Relaxed structures: Rh2Co3

The amount of Ru in Rh2Co3 was varied, by putting it in place of one Rh atom (next to 6 Co and 6 Rh) in cells of 30 and 10 atoms. In each cell the atoms and the lattice relaxed.

Ru substituting for Rh (next to 6 Co and 6 Rh) in Rh2Co3 (P-6m2), 8.33% Ru, spin-polarized, relaxed in PBEsol (VASP):
{"group": "P-62m", "cell": {"a": 4.481, "c": 20.38}, "sites": [["Co", "2e", 0, 0, 0.1949], ["Co", "4h", "1/3", "2/3", 0.1952], ["Co", "6i", 0, 0.6667, 0.2887], ["Co", "6i", 0, 0.6675, 0.101], ["Rh", "2c", "1/3", "2/3", 0], ["Rh", "2e", 0, 0, 0.3899], ["Rh", "3g", 0, 0.6667, 0.5], ["Rh", "4h", "1/3", "2/3", 0.39], ["Ru", "1a", 0, 0, 0]]}

Ru substituting for Rh (next to 6 Co and 6 Rh) in Rh2Co3 (P-6m2), 25% Ru, spin-polarized, relaxed in PBEsol (VASP):
10
Lattice="2.5878 0 0 -1.2939 2.2411 0 0 0 20.3064" pbc="T T T"
Ru 1.294 0.747 0
Co 0 1.494 2.022
Co 1.294 0.747 3.948
Co 0 1.494 5.847
Rh 1.294 0.747 7.913
Rh 0 1.494 10.153
Rh 1.294 0.747 12.393
Co 0 1.494 14.46
Co 1.294 0.747 16.358
Co 0 1.494 18.284

Ru substituting for Rh (next to 6 Co and 6 Rh) in Rh2Co3 (P-6m2), 25% Ru, spin-polarized, relaxed in r2SCAN (GPAW):
10
Lattice="2.6137 0 0 -1.3068 2.2635 0 0 0 20.6793" pbc="T T T"
Ru 1.307 0.755 0
Co 0 1.509 2.083
Co 1.307 0.755 4.027
Co 0 1.509 5.964
Rh 1.307 0.755 8.051
Rh 0 1.509 10.34
Rh 1.307 0.755 12.629
Co 0 1.509 14.715
Co 1.307 0.755 16.652
Co 0 1.509 18.596
